Relaxed structures: SrGe2

One point defect at a time was put into SrGe2: Ge vacancy (site 1 of 3); Ge vacancy (site 2 of 3); Sr vacancy (11-fold site). The perfect cell has 24 atoms. Its lattice was held, and the atoms relaxed.

SrGe2 (Pnma), relaxed in HSE06:
{"group": "Pnma", "cell": {"a": 8.804, "b": 6.595, "c": 11.233}, "sites": [["Ge", "4c", 0.0636, 0.75, 0.0899], ["Ge", "4c", 0.1998, 0.25, 0.4536], ["Ge", "8d", 0.1965, 0.0574, 0.6494], ["Sr", "4c", 0.0148, 0.25, 0.1962], ["Sr", "4c", 0.1495, 0.75, 0.4073]]}

SrGe2 (Pnma), relaxed in r2SCAN+D3(BJ)-ATM:
{"group": "Pnma", "cell": {"a": 8.702, "b": 6.559, "c": 11.182}, "sites": [["Ge", "4c", 0.0622, 0.75, 0.0894], ["Ge", "4c", 0.1989, 0.25, 0.4534], ["Ge", "8d", 0.1964, 0.0571, 0.6488], ["Sr", "4c", 0.0146, 0.25, 0.1968], ["Sr", "4c", 0.1524, 0.75, 0.4068]]}

A neutral Ge vacancy (site 1 of 3) in SrGe2 (Pnma), 24-atom cell, relaxed in HSE06:
23
Lattice="0 -6.5947 0 -8.8044 0 0 0 0 -11.2328" pbc="T T T"
Ge -6.13 -1.649 -10.71
Sr -5.643 -4.946 -10.169
Ge -0.39 -4.946 -9.978
Ge -2.498 -6.221 -9.662
Ge -2.498 -3.671 -9.662
Sr -0.206 -1.649 -9.051
Sr -4.375 -1.649 -7.904
Ge -7.164 -6.253 -7.359
Ge -7.164 -3.639 -7.359
Ge -5.052 -4.946 -6.784
Sr -1.475 -4.946 -6.654
Ge -1.721 -1.649 -6.04
Ge -7.154 -4.946 -5.191
Sr -7.543 -1.649 -4.559
Ge -3.866 -1.649 -4.63
Ge -1.802 -2.927 -3.808
Ge -1.802 -0.37 -3.808
Sr -4.397 -4.946 -3.578
Sr -8.74 -4.946 -1.994
Ge -6.063 -2.92 -1.694
Ge -6.063 -0.377 -1.694
Ge -8.183 -1.649 -0.996
Sr -3.041 -1.649 -0.962

A neutral Ge vacancy (site 1 of 3) in SrGe2 (Pnma), 24-atom cell, relaxed in PBEsol:
23
Lattice="0 -6.5011 0 -8.653 0 0 0 0 -11.0114" pbc="T T T"
Ge -5.992 -1.625 -10.501
Sr -5.435 -4.876 -10.04
Ge -2.331 -6.112 -9.573
Ge -2.331 -3.64 -9.573
Ge -0.043 -4.876 -9.456
Sr -0.173 -1.625 -8.915
Sr -4.298 -1.625 -7.764
Ge -7.118 -6.215 -7.231
Ge -7.118 -3.537 -7.231
Ge -5.002 -4.876 -6.751
Sr -1.539 -4.876 -6.498
Ge -1.668 -1.625 -5.97
Ge -7.12 -4.876 -5.078
Ge -3.84 -1.625 -4.524
Sr -7.427 -1.625 -4.437
Ge -1.757 -2.922 -3.742
Ge -1.757 -0.329 -3.742
Sr -4.363 -4.876 -3.564
Ge -5.991 -2.914 -1.703
Ge -5.991 -0.337 -1.703
Sr -0.147 -4.876 -1.604
Ge -8.102 -1.625 -1.005
Sr -3.006 -1.625 -0.994

A neutral Ge vacancy (site 1 of 3) in SrGe2 (Pnma), 24-atom cell, relaxed in r2SCAN:
23
Lattice="0 -6.5924 0 -8.7733 0 0 0 0 -11.2418" pbc="T T T"
Ge -6.106 -1.648 -10.719
Sr -5.652 -4.944 -10.164
Ge -0.432 -4.944 -10.031
Ge -2.511 -6.221 -9.671
Ge -2.511 -3.668 -9.671
Sr -0.195 -1.648 -9.047
Sr -4.368 -1.648 -7.912
Ge -7.118 -6.247 -7.348
Ge -7.118 -3.641 -7.348
Ge -5.017 -4.944 -6.77
Sr -1.457 -4.944 -6.665
Ge -1.717 -1.648 -6.051
Ge -7.12 -4.944 -5.188
Sr -7.504 -1.648 -4.558
Ge -3.854 -1.648 -4.648
Ge -1.801 -2.923 -3.82
Ge -1.801 -0.373 -3.82
Sr -4.378 -4.944 -3.571
Sr -8.696 -4.944 -2.03
Ge -6.038 -2.918 -1.683
Ge -6.038 -0.378 -1.683
Ge -8.151 -1.648 -0.993
Sr -3.023 -1.648 -0.965

A neutral Ge vacancy (site 1 of 3) in SrGe2 (Pnma), 24-atom cell, relaxed in r2SCAN+D3(BJ)-ATM:
23
Lattice="0 -6.5594 0 -8.7024 0 0 0 0 -11.1817" pbc="T T T"
Ge -6.052 -1.64 -10.661
Sr -5.588 -4.92 -10.122
Ge -0.344 -4.92 -9.906
Ge -2.461 -6.184 -9.647
Ge -2.461 -3.655 -9.647
Sr -0.191 -1.64 -9.002
Sr -4.33 -1.64 -7.882
Ge -7.077 -6.226 -7.311
Ge -7.077 -3.614 -7.311
Ge -4.98 -4.92 -6.751
Sr -1.475 -4.92 -6.625
Ge -1.699 -1.64 -6.027
Ge -7.083 -4.92 -5.159
Ge -3.838 -1.64 -4.628
Sr -7.438 -1.64 -4.526
Ge -1.787 -2.914 -3.803
Ge -1.787 -0.365 -3.803
Sr -4.352 -4.92 -3.553
Sr -8.672 -4.92 -1.954
Ge -5.995 -2.909 -1.68
Ge -5.995 -0.371 -1.68
Ge -8.102 -1.64 -0.987
Sr -2.993 -1.64 -0.97

A neutral Ge vacancy (site 2 of 3) in SrGe2 (Pnma), 24-atom cell, spin-polarized, relaxed in HSE06:
23
Lattice="0 -6.5947 0 -8.8044 0 0 0 0 -11.2328" pbc="T T T"
Ge -6.186 -1.649 -10.686
Sr -5.597 -4.946 -10.166
Ge -2.518 -6.179 -9.615
Ge -2.518 -3.713 -9.615
Sr -0.139 -1.649 -8.994
Sr -4.459 -1.649 -7.885
Ge -7.088 -6.224 -7.337
Ge -7.088 -3.668 -7.337
Ge -4.975 -4.946 -6.679
Sr -1.351 -4.946 -6.639
Ge -1.749 -1.649 -6.118
Ge -7.062 -4.946 -5.141
Sr -7.497 -1.649 -4.577
Ge -3.852 -1.649 -4.62
Ge -1.75 -2.92 -3.918
Ge -1.75 -0.378 -3.918
Sr -4.31 -4.946 -3.406
Sr -8.748 -4.946 -2.151
Ge -6.182 -2.921 -1.654
Ge -6.182 -0.376 -1.654
Ge -8.3 -1.649 -0.976
Sr -3.082 -1.649 -0.995
Ge -2.708 -4.946 -0.535

A neutral Ge vacancy (site 2 of 3) in SrGe2 (Pnma), 24-atom cell, spin-polarized, relaxed in PBEsol (doubtful):
23
Lattice="0 -6.5011 0 -8.653 0 0 0 0 -11.0114" pbc="T T T"
Ge -6.046 -1.625 -10.437
Sr -5.592 -4.876 -9.95
Ge -2.496 -6.1 -9.442
Ge -2.496 -3.652 -9.442
Sr -0.14 -1.625 -8.846
Sr -4.372 -1.625 -7.688
Ge -6.988 -6.16 -7.197
Ge -6.988 -3.592 -7.197
Ge -4.853 -4.876 -6.591
Sr -1.347 -4.876 -6.514
Ge -1.668 -1.625 -6.014
Ge -6.971 -4.876 -5.001
Sr -7.317 -1.625 -4.471
Ge -3.786 -1.625 -4.47
Ge -1.66 -2.906 -3.813
Ge -1.66 -0.345 -3.813
Sr -4.215 -4.876 -3.393
Sr -8.603 -4.876 -2.034
Ge -6.033 -2.912 -1.621
Ge -6.033 -0.339 -1.621
Ge -8.196 -1.625 -1.027
Sr -3.023 -1.625 -0.987
Ge -2.8 -4.876 -0.587

A neutral Ge vacancy (site 2 of 3) in SrGe2 (Pnma), 24-atom cell, spin-polarized, relaxed in r2SCAN:
23
Lattice="0 -6.5924 0 -8.7733 0 0 0 0 -11.2418" pbc="T T T"
Ge -6.152 -1.648 -10.694
Sr -5.583 -4.944 -10.172
Ge -2.503 -6.175 -9.629
Ge -2.503 -3.714 -9.629
Sr -0.134 -1.648 -8.992
Sr -4.44 -1.648 -7.894
Ge -7.064 -6.219 -7.34
Ge -7.064 -3.67 -7.34
Ge -4.958 -4.944 -6.685
Sr -1.362 -4.944 -6.649
Ge -1.742 -1.648 -6.121
Ge -7.041 -4.944 -5.151
Sr -7.461 -1.648 -4.576
Ge -3.842 -1.648 -4.631
Ge -1.748 -2.917 -3.93
Ge -1.748 -0.38 -3.93
Sr -4.302 -4.944 -3.404
Sr -8.723 -4.944 -2.163
Ge -6.163 -2.918 -1.647
Ge -6.163 -0.379 -1.647
Ge -8.268 -1.648 -0.953
Sr -3.059 -1.648 -1.001
Ge -2.697 -4.944 -0.533

A neutral Ge vacancy (site 2 of 3) in SrGe2 (Pnma), 24-atom cell, spin-polarized, relaxed in r2SCAN+D3(BJ)-ATM:
23
Lattice="0 -6.5594 0 -8.7024 0 0 0 0 -11.1817" pbc="T T T"
Ge -6.097 -1.64 -10.633
Sr -5.554 -4.92 -10.116
Ge -2.485 -6.148 -9.578
Ge -2.485 -3.691 -9.578
Sr -0.135 -1.64 -8.947
Sr -4.405 -1.64 -7.852
Ge -7.01 -6.191 -7.301
Ge -7.01 -3.648 -7.301
Ge -4.907 -4.92 -6.649
Sr -1.362 -4.92 -6.616
Ge -1.722 -1.64 -6.092
Ge -6.987 -4.92 -5.117
Sr -7.385 -1.64 -4.551
Ge -3.82 -1.64 -4.604
Ge -1.729 -2.906 -3.907
Ge -1.729 -0.374 -3.907
Sr -4.263 -4.92 -3.387
Sr -8.65 -4.92 -2.142
Ge -6.109 -2.907 -1.64
Ge -6.109 -0.373 -1.64
Ge -8.213 -1.64 -0.955
Sr -3.024 -1.64 -0.999
Ge -2.684 -4.92 -0.535

A neutral Sr vacancy (11-fold site) in SrGe2 (Pnma), 24-atom cell, relaxed in HSE06:
23
Lattice="0 -6.5947 0 -8.8044 0 0 0 0 -11.2328" pbc="T T T"
Ge -6.133 -1.649 -10.75
Sr -5.841 -4.946 -10.334
Ge -0.711 -4.946 -9.963
Ge -2.796 -6.258 -9.514
Ge -2.796 -3.634 -9.514
Sr -0.067 -1.649 -8.821
Sr -4.384 -1.649 -7.76
Ge -4.339 -4.946 -7.211
Ge -6.659 -6.236 -7.12
Ge -6.659 -3.656 -7.12
Ge -1.659 -1.649 -6.025
Ge -7.547 -4.946 -5.238
Ge -3.792 -1.649 -4.608
Sr -7.56 -1.649 -4.487
Sr -4.354 -4.946 -3.901
Ge -1.737 -2.95 -3.86
Ge -1.737 -0.348 -3.86
Sr -0.05 -4.946 -2.074
Ge -6.223 -2.928 -1.734
Ge -6.223 -0.37 -1.734
Sr -3.137 -1.649 -1.13
Ge -8.306 -1.649 -0.915
Ge -2.796 -4.946 -0.446

A neutral Sr vacancy (11-fold site) in SrGe2 (Pnma), 24-atom cell, relaxed in PBEsol:
23
Lattice="0 -6.5011 0 -8.653 0 0 0 0 -11.0114" pbc="T T T"
Ge -5.991 -1.625 -10.513
Sr -5.775 -4.876 -10.089
Ge -0.661 -4.876 -9.739
Ge -2.762 -6.193 -9.319
Ge -2.762 -3.559 -9.319
Sr -0.064 -1.625 -8.685
Sr -4.345 -1.625 -7.591
Ge -4.23 -4.876 -7.092
Ge -6.588 -6.155 -6.975
Ge -6.588 -3.596 -6.975
Ge -1.633 -1.625 -5.95
Ge -7.508 -4.876 -5.076
Ge -3.758 -1.625 -4.475
Sr -7.399 -1.625 -4.419
Sr -4.32 -4.876 -3.866
Ge -1.679 -2.938 -3.786
Ge -1.679 -0.313 -3.786
Sr -0.014 -4.876 -1.994
Ge -6.06 -2.909 -1.719
Ge -6.06 -0.341 -1.719
Sr -3.044 -1.625 -1.082
Ge -8.168 -1.625 -0.946
Ge -2.776 -4.876 -0.474

A neutral Sr vacancy (11-fold site) in SrGe2 (Pnma), 24-atom cell, relaxed in r2SCAN:
23
Lattice="0 -6.5924 0 -8.7733 0 0 0 0 -11.2418" pbc="T T T"
Ge -6.117 -1.648 -10.759
Sr -5.828 -4.944 -10.337
Ge -0.689 -4.944 -9.973
Ge -2.769 -6.253 -9.525
Ge -2.769 -3.636 -9.525
Sr -0.064 -1.648 -8.816
Sr -4.363 -1.648 -7.779
Ge -4.319 -4.944 -7.231
Ge -6.63 -6.231 -7.118
Ge -6.63 -3.658 -7.118
Ge -1.66 -1.648 -6.024
Ge -7.51 -4.944 -5.239
Ge -3.791 -1.648 -4.619
Sr -7.53 -1.648 -4.492
Sr -4.359 -4.944 -3.931
Ge -1.749 -2.943 -3.862
Ge -1.749 -0.353 -3.862
Sr -0.05 -4.944 -2.093
Ge -6.207 -2.924 -1.727
Ge -6.207 -0.372 -1.727
Sr -3.125 -1.648 -1.122
Ge -8.281 -1.648 -0.902
Ge -2.773 -4.944 -0.438

A neutral Sr vacancy (11-fold site) in SrGe2 (Pnma), 24-atom cell, relaxed in r2SCAN+D3(BJ)-ATM:
23
Lattice="0 -6.5594 0 -8.7024 0 0 0 0 -11.1817" pbc="T T T"
Ge -6.058 -1.64 -10.696
Sr -5.795 -4.92 -10.268
Ge -0.665 -4.92 -9.92
Ge -2.743 -6.225 -9.472
Ge -2.743 -3.614 -9.472
Sr -0.064 -1.64 -8.777
Sr -4.343 -1.64 -7.74
Ge -4.282 -4.92 -7.183
Ge -6.596 -6.201 -7.08
Ge -6.596 -3.638 -7.08
Ge -1.651 -1.64 -6.009
Ge -7.476 -4.92 -5.201
Ge -3.771 -1.64 -4.592
Sr -7.453 -1.64 -4.474
Sr -4.331 -4.92 -3.887
Ge -1.726 -2.934 -3.852
Ge -1.726 -0.346 -3.852
Sr -0.042 -4.92 -2.08
Ge -6.143 -2.914 -1.718
Ge -6.143 -0.366 -1.718
Sr -3.078 -1.64 -1.113
Ge -8.217 -1.64 -0.908
Ge -2.756 -4.92 -0.442
